Relaxed structures: HfZr3C2

In HfZr3C2, one C atom in 12 (next to 6 Zr) was replaced by N, Si or P. All runs used one cell of 36 atoms, in which the atoms and the lattice relaxed.

HfZr3C2 (P-3m1), relaxed in PBEsol (VASP):
{"group": "P-3m1", "cell": {"a": 6.562, "c": 5.369}, "sites": [["C", "1a", 0, 0, 0], ["C", "3e", 0, 0.5, 0], ["Hf", "2d", "1/3", "2/3", 0.7721], ["Zr", "6i", 0.1663, 0.3327, 0.2373]]}

N substituting for C (next to 6 Zr) in HfZr3C2 (P-3m1), 1 in 12, relaxed in r2SCAN (VASP):
{"group": "R-3", "cell": {"a": 11.469, "c": 16.191}, "sites": [["C", "6c", 0, 0, 0.3329], ["C", "9e", 0, 0.5, 0], ["C", "18f", 0.0007, 0.5002, 0.6665], ["Hf", "18f", 0, 0.3332, 0.7424], ["N", "3a", 0, 0, 0], ["Zr", "18f", 0.0001, 0.8335, 0.7464], ["Zr", "18f", 0.0003, 0.835, 0.0786], ["Zr", "18f", 0.0004, 0.1666, 0.5878]]}

N substituting for C (next to 6 Zr) in HfZr3C2 (P-3m1), 1 in 12, relaxed in PBEsol (VASP):
{"group": "R-3", "cell": {"a": 11.349, "c": 16.063}, "sites": [["C", "6c", 0, 0, 0.3329], ["C", "9e", 0, 0.5, 0], ["C", "18f", 0.0006, 0.5001, 0.6665], ["Hf", "18f", 0, 0.6669, 0.2569], ["N", "3a", 0, 0, 0], ["Zr", "18f", 0.0001, 0.8335, 0.7465], ["Zr", "18f", 0.0003, 0.835, 0.0787], ["Zr", "18f", 0.0004, 0.1666, 0.5875]]}

Si substituting for C (next to 6 Zr) in HfZr3C2 (P-3m1), 1 in 12, relaxed in r2SCAN (VASP):
{"group": "R-3", "cell": {"a": 11.604, "c": 16.251}, "sites": [["C", "6c", 0, 0, 0.3336], ["C", "9e", 0, 0.5, 0], ["C", "18f", 0.0042, 0.5013, 0.3327], ["Hf", "18f", 0.0002, 0.3342, 0.7416], ["Si", "3a", 0, 0, 0], ["Zr", "18f", 0.0014, 0.1845, 0.9159], ["Zr", "18f", 0.0014, 0.1662, 0.2552], ["Zr", "18f", 0.0028, 0.8352, 0.4121]]}

Si substituting for C (next to 6 Zr) in HfZr3C2 (P-3m1), 1 in 12, relaxed in PBEsol (VASP):
{"group": "R-3", "cell": {"a": 11.479, "c": 16.11}, "sites": [["C", "6c", 0, 0, 0.3335], ["C", "9e", 0, 0.5, 0], ["C", "18f", 0.0042, 0.5013, 0.3328], ["Hf", "18f", 0.0003, 0.3345, 0.7422], ["Si", "3a", 0, 0, 0], ["Zr", "18f", 0.0014, 0.185, 0.9154], ["Zr", "18f", 0.0015, 0.1661, 0.2547], ["Zr", "18f", 0.0028, 0.8355, 0.4123]]}

P substituting for C (next to 6 Zr) in HfZr3C2 (P-3m1), 1 in 12, relaxed in r2SCAN (VASP):
{"group": "R-3", "cell": {"a": 11.575, "c": 16.252}, "sites": [["C", "6c", 0, 0, 0.3334], ["C", "9e", 0, 0.5, 0], ["C", "18f", 0.0025, 0.5004, 0.3329], ["Hf", "18f", 0.0001, 0.6675, 0.5916], ["P", "3a", 0, 0, 0], ["Zr", "18f", 0.0011, 0.1661, 0.2547], ["Zr", "18f", 0.0012, 0.1807, 0.9163], ["Zr", "18f", 0.0022, 0.835, 0.4122]]}

P substituting for C (next to 6 Zr) in HfZr3C2 (P-3m1), 1 in 12, relaxed in PBEsol (VASP):
{"group": "R-3", "cell": {"a": 11.448, "c": 16.12}, "sites": [["C", "6c", 0, 0, 0.3334], ["C", "9e", 0, 0.5, 0], ["C", "18f", 0.0026, 0.5005, 0.333], ["Hf", "18f", 0.0004, 0.6676, 0.5909], ["P", "3a", 0, 0, 0], ["Zr", "18f", 0.0012, 0.1809, 0.916], ["Zr", "18f", 0.0012, 0.166, 0.2544], ["Zr", "18f", 0.0023, 0.8352, 0.4124]]}
